Relaxed structures: NaN3

In NaN3, every Na atom was replaced by Li or K. Each began in the structure of NaN3, and the atoms and the lattice relaxed within its symmetry.

NaN3 (R-3m), relaxed in HSE06 (VASP):
{"group": "R-3m", "cell": {"a": 3.676, "c": 15.246}, "sites": [["N", "3b", 0, 0, 0.5], ["N", "6c", 0, 0, 0.4231], ["Na", "3a", 0, 0, 0]]}

NaN3 (R-3m), relaxed in LDA (GPAW):
{"group": "R-3m", "cell": {"a": 3.477, "c": 15.135}, "sites": [["N", "3b", 0, 0, 0.5], ["N", "6c", 0, 0, 0.4226], ["Na", "3a", 0, 0, 0]]}

NaN3 (R-3m), relaxed in MS-PBEl (VASP):
{"group": "R-3m", "cell": {"a": 3.743, "c": 15.384}, "sites": [["N", "3b", 0, 0, 0.5], ["N", "6c", 0, 0, 0.4228], ["Na", "3a", 0, 0, 0]]}

LiN3 (R-3m), relaxed in HSE06 (VASP):
{"group": "R-3m", "cell": {"a": 3.296, "c": 14.282}, "sites": [["Li", "3b", 0, 0, 0.5], ["N", "3a", 0, 0, 0], ["N", "6c", 0, 0, 0.082]]}

LiN3 (R-3m), relaxed in LDA (GPAW):
{"group": "R-3m", "cell": {"a": 3.152, "c": 14.151}, "sites": [["Li", "3a", 0, 0, 0], ["N", "3b", 0, 0, 0.5], ["N", "6c", 0, 0, 0.4173]]}

LiN3 (R-3m), relaxed in MS-PBEl (VASP):
{"group": "R-3m", "cell": {"a": 3.335, "c": 14.407}, "sites": [["Li", "3a", 0, 0, 0], ["N", "3b", 0, 0, 0.5], ["N", "6c", 0, 0, 0.4177]]}

LiN3 (R-3m), relaxed in WC (SIESTA):
{"group": "R-3m", "cell": {"a": 3.258, "c": 14.377}, "sites": [["Li", "3b", 0, 0, 0.5], ["N", "3a", 0, 0, 0], ["N", "6c", 0, 0, 0.0839]]}

KN3 (R-3m), relaxed in HSE06 (VASP):
{"group": "R-3m", "cell": {"a": 4.221, "c": 16.242}, "sites": [["K", "3a", 0, 0, 0], ["N", "3b", 0, 0, 0.5], ["N", "6c", 0, 0, 0.4277]]}

KN3 (R-3m), relaxed in LDA (GPAW):
{"group": "R-3m", "cell": {"a": 3.951, "c": 16.074}, "sites": [["K", "3a", 0, 0, 0], ["N", "3b", 0, 0, 0.5], ["N", "6c", 0, 0, 0.427]]}

KN3 (R-3m), relaxed in MS-PBEl (VASP):
{"group": "R-3m", "cell": {"a": 4.337, "c": 16.383}, "sites": [["K", "3b", 0, 0, 0.5], ["N", "3a", 0, 0, 0], ["N", "6c", 0, 0, 0.0726]]}

KN3 (R-3m), relaxed in WC (SIESTA):
{"group": "R-3m", "cell": {"a": 4.198, "c": 16.082}, "sites": [["K", "3a", 0, 0, 0], ["N", "3b", 0, 0, 0.5], ["N", "6c", 0, 0, 0.4248]]}
